Computed properties of Ge2SbGaS5 (P3m1)

Ge2SbGaS5 was built from Ge2SbGaTe5 (P3m1; itself made from Ge2Sb2Te5 by substitution) by replacing Te by S.

How was it computed?
The geometry is from rev-vdW-DF2 (VASP, 500 eV cutoff) under symmetry constraints. Single-point runs followed with the hybrid HSE06 (VASP).

Computing times, on virtual CPUs of a shared server
Method | k-points | One run
rev-vdW-DF2 (VASP) | 8×8×2 | 2.7 min on 4 CPUs
r2SCAN+rVV10 (VASP) | 8×8×2 | 7.6 min on 1 CPU
HSE06 (VASP) | 5×5×1 | 6.8 min on 2 CPUs
One run is the wall time to compute the 9-atom cell from scratch, at fixed geometry with those k-points, plus any analysis of its bands, orbitals and charges, which differs between methods.

A machine-learned potential finds that this structure, once disturbed, distorts and gains at least 23 meV per atom. The HSE06 k-mesh misses a band edge, which was reached by a step of 0.55 eV along the rev-vdW-DF2 bands. The formation energy's elemental references include the S8 molecule.

Where are the atoms?
The crystal is trigonal (P3m1). Its primitive cell in extended XYZ format, in Å:
9
Lattice="1.8834 -3.2622 0 -3.7668 0 0 0 0 -15.1875" pbc="T T T"
Ga 0 0 -10.313
Ge -1.883 -1.087 -1.482
Ge 0 -2.175 -13.504
Sb 0 0 -4.928
S 0 0 -15.065
S 0 -2.175 -3.018
S -1.883 -1.087 -11.968
S -1.883 -1.087 -6.425
S 0 -2.175 -9.235

Ga has 6 S at 2.43 to 2.73 Å; Ge has 6 S at 2.66 to 2.70 Å; Sb has 6 S at 2.64 to 2.89 Å.

What does the calculation predict?
Property | rev-vdW-DF2 | HSE06
Band gap (eV) | 0.26 | 0.60
Formation energy (eV/atom) | −0.420 | n/a
Volume per atom (Å³) | 20.74 | n/a

Local-orbital LDA in the program CP2K disagrees on the band gap, giving 0.00 eV.